Relaxed structures: WP

The crystal structure of WP at 2.5 GPa was changed from WC type to NiAs type, rocksalt or wurtzite. The composition was held, and the atoms and the lattice relaxed at 2.5 GPa within each structure's symmetry.

WP (P63/mmc), at 2.5 GPa, started as NiAs type, relaxed in PBEsol (GPAW):
{"group": "P6_3/mmc", "cell": {"a": 3.188, "c": 6.425}, "sites": [["P", "2c", "1/3", "2/3", 0.25], ["W", "2a", 0, 0, 0]]}

WP (Fm-3m), at 2.5 GPa, relaxed in PBEsol (GPAW):
{"group": "Fm-3m", "cell": {"a": 4.905}, "sites": [["P", "4b", 0, 0, 0.5], ["W", "4a", 0, 0, 0]]}

WP (P63/mmc), at 2.5 GPa, started as wurtzite, relaxed in PBEsol (GPAW):
{"group": "P6_3/mmc", "cell": {"a": 4.042, "c": 4.879}, "sites": [["P", "2c", "1/3", "2/3", 0.25], ["W", "2d", "1/3", "2/3", 0.75]]}
